Relaxed structures: CoTiNi2Ge4

Biaxial strain was applied to CoTiNi2Ge4 in the (100) plane. Positive strain is tensile. Indices refer to the conventional cell of the ordered crystal (Pm). The atoms and the rest of the lattice relaxed, so that the only stress is the imposed one.

CoTiNi2Ge4 (Pm), +1% biaxial strain in the (100) plane, relaxed in PBEsol (VASP):
{"group": "Pm", "cell": {"a": 5.387, "b": 3.619, "c": 5.793, "beta": 90.72}, "sites": [["Co", "1a", 0.4961, 0, 0.3016], ["Ge", "1a", 0.1957, 0, 0.6105], ["Ge", "1a", 0.675, 0, 0.8936], ["Ge", "1b", 0.3453, 0.5, 0.0846], ["Ge", "1b", 0.7852, 0.5, 0.4129], ["Ni", "1b", 0.4827, 0.5, 0.6897], ["Ni", "1b", 0.9955, 0.5, 0.8171], ["Ti", "1a", 0.0244, 0, 0.19]]}

CoTiNi2Ge4 (Pm), +2% biaxial strain in the (100) plane, relaxed in PBEsol (VASP) (doubtful):
{"group": "Pm", "cell": {"a": 5.311, "b": 3.655, "c": 5.85, "beta": 90.53}, "sites": [["Co", "1a", 0.4981, 0, 0.2959], ["Ge", "1a", 0.1982, 0, 0.6096], ["Ge", "1a", 0.6764, 0, 0.8915], ["Ge", "1b", 0.3434, 0.5, 0.0863], ["Ge", "1b", 0.784, 0.5, 0.4143], ["Ni", "1b", 0.4826, 0.5, 0.6946], ["Ni", "1b", 0.9946, 0.5, 0.8148], ["Ti", "1a", 0.0226, 0, 0.1931]]}

CoTiNi2Ge4 (Pm), +3% biaxial strain in the (100) plane, relaxed in PBEsol (VASP) (doubtful):
{"group": "Pm", "cell": {"a": 5.24, "b": 3.69, "c": 5.907, "beta": 90.39}, "sites": [["Co", "1a", 0.5003, 0, 0.2898], ["Ge", "1a", 0.2024, 0, 0.6089], ["Ge", "1a", 0.6786, 0, 0.8895], ["Ge", "1b", 0.3404, 0.5, 0.0878], ["Ge", "1b", 0.7816, 0.5, 0.4154], ["Ni", "1b", 0.4827, 0.5, 0.7003], ["Ni", "1b", 0.9939, 0.5, 0.8114], ["Ti", "1a", 0.0201, 0, 0.1969]]}

CoTiNi2Ge4 (Pm), +3% biaxial strain in the (100) plane, other dimensions held, relaxed in PBEsol (VASP) (doubtful):
{"group": "Pm", "cell": {"a": 5.463, "b": 3.69, "c": 5.907, "beta": 90.85}, "sites": [["Co", "1a", 0.495, 0, 0.2926], ["Ge", "1a", 0.209, 0, 0.6122], ["Ge", "1a", 0.68, 0, 0.8953], ["Ge", "1b", 0.3369, 0.5, 0.0833], ["Ge", "1b", 0.7729, 0.5, 0.4098], ["Ni", "1b", 0.4867, 0.5, 0.6978], ["Ni", "1b", 0.9984, 0.5, 0.8084], ["Ti", "1a", 0.0212, 0, 0.2005]]}
